Crystal record: Li4YSbO6 (C2)

Li4YSbO6 was derived from Li4YTaO6 (C2; itself made from Li2ZrO3 by substitution) by replacing Ta by Sb.

Method
Structure relaxed by PBEsol in the program VASP. Also run on that structure: G0W0@PBEsol (VASP) and LAK (VASP). Relaxed separately: the machine-learned potential SevenNet-l3i5.

Computing times, on virtual CPUs of a shared server
Method | k-points | One run
PBEsol (VASP) | 6×6×6 | not given
LAK (VASP) | 6×6×6 | not given
HSE06@PBE (GPAW) | 4×4×3 | 3.7 min on 8 CPUs
G0W0@PBEsol (VASP) | 3×3×3 | not given
SevenNet-l3i5 | n/a | 1.1 s on 1 CPU
One run is the wall time to compute the 12-atom cell from scratch, at fixed geometry with those k-points, plus any analysis of its bands, orbitals and charges, which differs between methods.

The G0W0@PBEsol k-mesh misses a band edge, which was reached by a step of 0.15 eV along the PBEsol bands.

Properties
Property | Method and value
Band gap (eV) | PBEsol gives 3.58, G0W0@PBEsol gives 5.74, LAK gives 4.60
Formation energy (eV/atom) | PBEsol gives −2.318
Volume per atom (Å³) | PBEsol gives 10.23, SevenNet-l3i5 gives 10.65
Harmonic-mean electron mass (m_e) | PBEsol gives 0.566
Harmonic-mean hole mass (m_e) | PBEsol gives 1.68

In PBEsol the gap is indirect; the valence edge is mainly O p; the conduction edge is mainly Sb s, O p and O s.

Stability
At 0 K, SevenNet-l3i5 finds it unstable against strain.

Structure
data_Li4YSbO6
_symmetry_space_group_name_H-M 'C2'
_symmetry_Int_Tables_number 5
_cell_length_a 5.353
_cell_length_b 9.154
_cell_length_c 5.384
_cell_angle_alpha 90
_cell_angle_beta 111.44
_cell_angle_gamma 90
loop_
_atom_site_label
_atom_site_fract_x
_atom_site_fract_y
_atom_site_fract_z
Li1 0 0.262 0
Li2 0 0.7586 0.5
Li3 0 0.573 0
Li4 0 0.4246 0.5
O1 0.2338 0.7591 0.2424
O2 0.2384 0.0654 0.2386
O3 0.2724 0.4129 0.2252
Y1 0 0.0968 0.5
Sb1 0 0.9103 0

Li has 6 O at 2.04 to 2.43 Å; Y has 6 O at 2.17 to 2.28 Å; Sb has 6 O at 2.00 to 2.02 Å.